Relaxed structures: VRuPt2

In VRuPt2, a fraction x of the Pt atoms was replaced by Au. Every composition used one cell of 8 atoms with 4 of these sites, and the atoms and the lattice relaxed.

V2Ru2Pt3Au (Fmmm), spin-polarized, unstable to distortion according to a learned potential, relaxed in PBEsol:
{"group": "Fmmm", "cell": {"a": 7.543, "b": 7.631, "c": 7.888}, "sites": [["Au", "4b", 0, 0, 0.5], ["Pt", "4a", 0, 0, 0], ["Pt", "8e", 0.25, 0.25, 0], ["Ru", "8d", 0.25, 0, 0.25], ["V", "8c", 0, 0.25, 0.25]]}

V2Ru2PtAu3 (Fmmm), spin-polarized, unstable to distortion according to a learned potential, relaxed in PBEsol (doubtful: two programs disagree under PBEsol):
{"group": "Fmmm", "cell": {"a": 7.57, "b": 7.657, "c": 8.132}, "sites": [["Au", "4b", 0, 0, 0.5], ["Au", "8e", 0.25, 0.25, 0], ["Pt", "4a", 0, 0, 0], ["Ru", "8c", 0, 0.25, 0.25], ["V", "8d", 0.25, 0, 0.25]]}

VRuAu2 (P4/mmm), spin-polarized, relaxed in r2SCAN (doubtful):
{"group": "P4/mmm", "cell": {"a": 3.861, "c": 4.176}, "sites": [["Au", "2e", 0, 0.5, 0.5], ["Ru", "1c", 0.5, 0.5, 0], ["V", "1a", 0, 0, 0]]}

VRuAu2 (P4/mmm), spin-polarized, relaxed in PBEsol (doubtful: two programs disagree under PBEsol):
{"group": "P4/mmm", "cell": {"a": 3.812, "c": 4.136}, "sites": [["Au", "2e", 0, 0.5, 0.5], ["Ru", "1c", 0.5, 0.5, 0], ["V", "1a", 0, 0, 0]]}
